Relaxed structures: La5Pb3

In La5Pb3, every Pb atom was replaced by In, Sn or Sb. Each began in the structure of La5Pb3, and the atoms and the lattice relaxed within its symmetry.

La5In3 (P63/mcm), unstable to distortion according to a learned potential, relaxed in PBE+D3(BJ) (CP2K) (doubtful: it relaxed to a cell whose proportions differ from the given one's by over 8%):
{"group": "P6_3/mcm", "cell": {"a": 9.641, "c": 6.49}, "sites": [["In", "6g", 0, 0.3965, 0.75], ["La", "4d", "1/3", "2/3", 0], ["La", "6g", 0, 0.2379, 0.25]]}

La5Sn3 (P63/mcm), relaxed in r2SCAN (VASP):
{"group": "P6_3/mcm", "cell": {"a": 9.515, "c": 7.074}, "sites": [["La", "4d", "1/3", "2/3", 0], ["La", "6g", 0, 0.2443, 0.25], ["Sn", "6g", 0, 0.3923, 0.75]]}

La5Sb3 (P63/mcm), relaxed in r2SCAN (VASP):
{"group": "P6_3/mcm", "cell": {"a": 9.575, "c": 6.686}, "sites": [["La", "4d", "1/3", "2/3", 0], ["La", "6g", 0, 0.2554, 0.25], ["Sb", "6g", 0, 0.3826, 0.75]]}

La5Sb3 (P63/mcm), held on the lattice of La5Pb3, relaxed in r2SCAN (VASP):
{"group": "P6_3/mcm", "cell": {"a": 9.585, "c": 7.134}, "sites": [["La", "4d", "1/3", "2/3", 0], ["La", "6g", 0, 0.2535, 0.25], ["Sb", "6g", 0, 0.3868, 0.75]]}

La5Sb3 (P63/mcm), held on the lattice of La5Pb3, relaxed in PBE+D3(BJ) (CP2K):
{"group": "P6_3/mcm", "cell": {"a": 9.556, "c": 6.984}, "sites": [["La", "4d", "1/3", "2/3", 0], ["La", "6g", 0, 0.2528, 0.25], ["Sb", "6g", 0, 0.3873, 0.75]]}
